Relaxed structures: Cu2Bi2HfO4SeS

In Cu2Bi2HfO4SeS, every Hf atom was replaced by Ti, Zr or Sn. Each began in the structure of Cu2Bi2HfO4SeS, and the atoms and the lattice relaxed within its symmetry.

Cu2Bi2HfO4SeS (Cmcm), unstable to distortion according to a learned potential, relaxed in PBEsol (VASP):
{"group": "Cmcm", "cell": {"a": 5.266, "b": 23.147, "c": 5.26}, "sites": [["Bi", "4c", 0, 0.1397, 0.25], ["Bi", "4c", 0, 0.3607, 0.25], ["Cu", "8e", 0.2397, 0, 0], ["Hf", "4c", 0, 0.25, 0.75], ["O", "16h", 0.2495, 0.1972, 0.5005], ["S", "4c", 0, 0.0656, 0.75], ["Se", "4c", 0, 0.4319, 0.75]]}

Cu2Bi2TiO4SeS (Cmcm), unstable to distortion according to a learned potential, relaxed in PBEsol (VASP):
{"group": "Cmcm", "cell": {"a": 5.234, "b": 23.184, "c": 5.229}, "sites": [["Bi", "4c", 0, 0.1415, 0.25], ["Bi", "4c", 0, 0.3586, 0.25], ["Cu", "8e", 0.2419, 0, 0], ["O", "16h", 0.2403, 0.1979, 0.5098], ["S", "4c", 0, 0.0648, 0.75], ["Se", "4c", 0, 0.431, 0.75], ["Ti", "4c", 0, 0.2373, 0.75]]}

Cu2Bi2ZrO4SeS (Cmcm), unstable to distortion according to a learned potential, relaxed in PBEsol (VASP):
{"group": "Cmcm", "cell": {"a": 5.292, "b": 23.107, "c": 5.285}, "sites": [["Bi", "4c", 0, 0.1393, 0.25], ["Bi", "4c", 0, 0.3612, 0.25], ["Cu", "8e", 0.2392, 0, 0], ["O", "16h", 0.2494, 0.1964, 0.5006], ["S", "4c", 0, 0.0653, 0.75], ["Se", "4c", 0, 0.4323, 0.75], ["Zr", "4c", 0, 0.2499, 0.75]]}

Cu2Bi2SnO4SeS (Cmcm), unstable to distortion according to a learned potential, relaxed in PBEsol (VASP):
{"group": "Cmcm", "cell": {"a": 5.321, "b": 23.086, "c": 5.313}, "sites": [["Bi", "4c", 0, 0.1389, 0.25], ["Bi", "4c", 0, 0.3616, 0.25], ["Cu", "8e", 0.2386, 0, 0], ["O", "16h", 0.2496, 0.1958, 0.5004], ["S", "4c", 0, 0.0646, 0.75], ["Se", "4c", 0, 0.4331, 0.75], ["Sn", "4c", 0, 0.25, 0.75]]}
